Relaxed structures: Ga8Se5S3

In Ga8Se5S3, one S atom in 6 (site 2 of 3) was replaced by Cl or Br. All runs used one cell of 32 atoms, in which the atoms and the lattice relaxed.

Ga8Se5S3 (P1), relaxed in PBE+D3(BJ) (GPAW):
32
Lattice="-1.246 3.7149 6.3098 1.2477 3.7145 -6.3092 -16.1284 1.8535 -0.0085" pbc="T T T"
Ga -1.817 3.71 -4.811
S -13.699 5.573 -3.857
Se -5.818 3.711 -3.379
Se -9.056 5.572 -2.938
Se -1.072 3.709 -2.445
Ga -4.86 1.854 -2.058
Ga -4.86 5.569 -2.058
Ga -2.458 1.853 -1.584
Ga -13.065 5.572 -1.575
Ga -2.457 5.568 -1.583
Ga -10.668 5.571 -1.076
Se -14.462 3.716 -0.728
Se -14.461 7.431 -0.728
S -6.325 1.853 -0.198
S -6.324 5.568 -0.198
Se -9.69 3.714 0.215
Se -9.689 7.429 0.215
S -1.815 1.852 0.695
S -1.814 5.567 0.696
Ga -5.475 3.711 1.023
Ga -5.474 7.426 1.023
Ga -3.064 3.71 1.498
Ga -13.704 3.715 1.635
Ga -13.703 7.43 1.635
Ga -11.294 3.714 2.089
Ga -11.293 7.429 2.089
S -14.946 5.573 2.452
Se -7.065 3.711 2.93
Se -10.302 5.572 3.372
Se -2.319 3.71 3.864
Ga -14.311 5.572 4.735
Ga -11.914 5.572 5.234

Cl substituting for S (site 2 of 3) in Ga8Se5S3 (P1), 1 in 6, spin-polarized, relaxed in PBE+D3(BJ) (GPAW):
32
Lattice="-1.2415 3.7436 6.3347 1.2419 3.7366 -6.3305 -16.1143 1.8692 -0.018" pbc="T T T"
Ga -4.27 3.782 -5.301
Ga -1.909 3.98 -4.717
S -13.672 5.607 -3.863
Se -5.838 3.722 -3.383
Se -9.038 5.608 -2.949
Se -1.004 3.71 -2.441
Ga -4.855 1.869 -2.071
Ga -4.881 5.609 -2.114
Ga -2.46 5.603 -1.872
Ga -2.439 1.866 -1.596
Ga -13.044 5.615 -1.575
Ga -10.643 5.613 -1.076
Se -14.424 3.741 -0.723
Se -14.438 7.48 -0.715
S -6.346 1.873 -0.231
S -6.262 5.618 -0.189
Se -9.676 3.74 0.209
Se -9.666 7.479 0.214
S -1.73 1.867 0.673
Cl -1.982 5.61 0.652
Ga -5.513 3.707 1.023
Ga -3.159 3.479 1.616
Ga -13.68 3.741 1.65
Ga -13.676 7.482 1.652
Ga -11.266 3.741 2.101
Ga -11.263 7.484 2.101
S -14.911 5.613 2.471
Se -7.077 3.759 2.945
Se -10.285 5.612 3.381
Se -2.247 3.764 3.89
Ga -14.286 5.608 4.759
Ga -11.886 5.61 5.257

Br substituting for S (site 2 of 3) in Ga8Se5S3 (P1), 1 in 6, spin-polarized, relaxed in PBE+D3(BJ) (GPAW):
32
Lattice="-1.2503 3.7506 6.3482 1.2515 3.7437 -6.3439 -16.1405 1.8707 0.0004" pbc="T T T"
Ga -4.283 3.789 -5.302
Ga -1.939 4.038 -4.687
S -13.677 5.614 -3.864
Se -5.849 3.73 -3.381
Se -9.053 5.615 -2.95
Se -1.013 3.711 -2.428
Ga -4.872 1.872 -2.064
Ga -4.899 5.62 -2.11
Ga -2.476 5.617 -1.928
Ga -2.454 1.87 -1.586
Ga -13.054 5.62 -1.573
Ga -10.655 5.617 -1.072
Se -14.437 3.745 -0.718
Se -14.441 7.491 -0.715
S -6.361 1.879 -0.219
S -6.276 5.63 -0.182
Se -9.691 3.743 0.219
Se -9.687 7.489 0.219
S -1.743 1.872 0.682
Br -1.876 5.621 0.694
Ga -5.534 3.718 1.036
Ga -3.196 3.444 1.66
Ga -13.698 3.744 1.659
Ga -13.694 7.493 1.66
Ga -11.284 3.743 2.111
Ga -11.281 7.493 2.111
S -14.925 5.619 2.483
Se -7.098 3.766 2.961
Se -10.309 5.618 3.394
Se -2.264 3.779 3.918
Ga -14.305 5.619 4.775
Ga -11.906 5.62 5.275
